Crystal record: In3GaSe4 (Pm-3m)

In3GaSe4 was built from InSe (Fm-3m) by replacing 25% of the In by Ga in an ordered pattern.

Our DFT code relaxed the cell in r2SCAN, with our DFT code's soft PAW datasets, plane waves to 500 eV, Gaussian smearing of 0.1 eV. A copy was also relaxed with the hybrid HSE06 (our DFT code), PBEsol (our DFT code) and the machine-learned potential MACE-MPA-0.

Computing times, on virtual CPUs of a shared AMD EPYC server
Method | k-points | One run
r2SCAN (our DFT code) | 6×6×6 | 30 s on 1 CPU
r2SCAN (VASP) | 6×6×6 | not given
PBEsol (our DFT code) | 6×6×6 | 22 s on 1 CPU
rSCAN (GPAW) | 6×6×6 | not given
HSE06 (our DFT code) | 5×5×5 | 30 s on 4 CPUs
HISS (our DFT code) | 5×5×5 | 38 s on 4 CPUs
MACE-MPA-0 | n/a | under 1 s on 1 CPU
One run is the wall time to compute the 8-atom cell from scratch, at fixed geometry with those k-points, plus any analysis of its bands, orbitals and charges, which differs between methods.

HSE06 tends to make a metal's bands too wide and its moments too large, so a GGA is often nearer to measurement. The density of states is a broadened average over interpolated bands, and can be 20% or more from the value at the Fermi level itself.

{"space_group": "Pm-3m (No. 221)", "abc_angstrom": [5.775, 5.775, 5.775], "angles": [90, 90, 90], "sites": [["Se", "1b", 0.5, 0.5, 0.5], ["Se", "3d", 0, 0, 0.5], ["Ga", "1a", 0, 0, 0], ["In", "3c", 0, 0.5, 0.5]]}

At 0 K, PBEsol finds no imaginary vibration at the zone centre, though GAM in the program VASP finds a vibration that is very soft or unstable.

Property | r2SCAN | HSE06 | PBEsol | MACE-MPA-0
Formation energy (eV/atom) | −0.503 | −0.426 | −0.422 | −0.430
Volume per atom (Å³) | 24.08 | 24.18 | 23.45 | 25.24
Bulk modulus (GPa) | 61 | n/a | 62 | 41
Density of states within 0.4 eV of E_F (states/eV per atom) | 0.38 | 0.36 | 0.38 | n/a
Shear modulus (GPa) | 23 | n/a | 24 | 19
Debye temperature from elasticity (K) | 220 | n/a | 224 | 202

It has no band gap in r2SCAN, and the states at the Fermi level are mainly Se p and In s. It has none in HSE06 or HISS either. With 9×9×9 k-points in place of 6×6×6, r2SCAN gives a shear modulus of 19 GPa and a Debye temperature from elasticity of 203 K. GAM in the program VASP disagrees on the formation energy, giving −0.220 eV/atom.